Relaxed structures: ZrTaAlC

The amount of Pb in ZrTaAlC was varied, by putting it in place of one Al atom in cells of 32 and 16 atoms. In each cell the atoms and the lattice relaxed.

Pb substituting for Al in ZrTaAlC (P-3m1), 12.5% Pb, relaxed in PBE (VASP):
{"group": "P3m1", "cell": {"a": 6.436, "c": 14.317}, "sites": [["Al", "1b", "1/3", "2/3", 0.2595], ["Al", "3d", 0.3321, 0.1661, 0.2593], ["Al", "3d", 0.501, 0.0021, 0.7397], ["C", "1c", "2/3", "1/3", 0.0032], ["C", "1c", "2/3", "1/3", 0.497], ["C", "3d", 0.1668, 0.3336, 0.4982], ["C", "3d", 0.1669, 0.3337, 0.0014], ["Pb", "1a", 0, 0, 0.7433], ["Ta", "1a", 0, 0, 0.4146], ["Ta", "1b", "1/3", "2/3", 0.583], ["Ta", "3d", 0.0008, 0.5004, 0.4142], ["Ta", "3d", 0.3369, 0.1685, 0.581], ["Zr", "1a", 0, 0, 0.0924], ["Zr", "1b", "1/3", "2/3", 0.9096], ["Zr", "3d", 0.0009, 0.5004, 0.0932], ["Zr", "3d", 0.3373, 0.1686, 0.9121]]}

Pb substituting for Al in ZrTaAlC (P-3m1), 25% Pb, relaxed in PBE (VASP):
16
Lattice="1.6178 -2.802 0 1.6178 2.802 0 0 0 28.7207" pbc="T T T"
Zr 1.618 -0.934 1.25
Al 1.618 0.934 3.625
Ta 1.618 -0.934 5.845
C 0 0 7.022
Ta 1.618 0.934 8.199
Pb 1.618 -0.934 10.631
Zr 1.618 0.934 13.212
C 0 0 14.506
Zr 1.618 -0.934 15.813
Al 1.618 0.934 18.187
Ta 1.618 -0.934 20.405
C 0 0 21.594
Ta 1.618 0.934 22.782
Al 1.618 -0.934 25.001
Zr 1.618 0.934 27.377
C 0 0 28.674
